Relaxed structures: MgAg2

The crystal structure of MgAg2 was changed from C2/m to C2/c, Cmcm or P63/mmc. The composition was held, and the atoms and the lattice relaxed within each structure's symmetry.

MgAg2 (C2/c), relaxed in PBE (VASP):
{"group": "C2/c", "cell": {"a": 8.67, "b": 5.161, "c": 6.043, "beta": 126.15}, "sites": [["Ag", "8f", 0.168, 0.3983, 0.7541], ["Mg", "4e", 0, 0.1098, 0.25]]}

MgAg2 (C2/c), relaxed in optB88-vdW (CP2K):
{"group": "C2/c", "cell": {"a": 8.713, "b": 5.159, "c": 6.064, "beta": 125.83}, "sites": [["Ag", "8f", 0.1678, 0.4007, 0.7528], ["Mg", "4e", 0, 0.1022, 0.25]]}

MgAg2 (Cmcm), relaxed in PBE (VASP):
{"group": "Cmcm", "cell": {"a": 9.028, "b": 4.982, "c": 4.856}, "sites": [["Ag", "8g", 0.1656, 0.3065, 0.25], ["Mg", "4c", 0, 0.2038, 0.75]]}

MgAg2 (Cmcm), relaxed in optB88-vdW (CP2K):
{"group": "Cmcm", "cell": {"a": 9.065, "b": 4.99, "c": 4.877}, "sites": [["Ag", "8g", 0.1654, 0.3041, 0.25], ["Mg", "4c", 0, 0.2047, 0.75]]}

MgAg2 (P63/mmc), unstable to distortion according to a learned potential, relaxed in PBE (VASP):
{"group": "P6_3/mmc", "cell": {"a": 5.574, "c": 8.823}, "sites": [["Ag", "2a", 0, 0, 0], ["Ag", "6h", 0.1711, 0.3423, 0.75], ["Mg", "4f", "1/3", "2/3", 0.0591]]}

MgAg2 (P63/mmc), unstable to distortion according to a learned potential, relaxed in optB88-vdW (CP2K):
{"group": "P6_3/mmc", "cell": {"a": 5.612, "c": 8.812}, "sites": [["Ag", "2a", 0, 0, 0], ["Ag", "6h", 0.1714, 0.3427, 0.75], ["Mg", "4f", "1/3", "2/3", 0.0569]]}
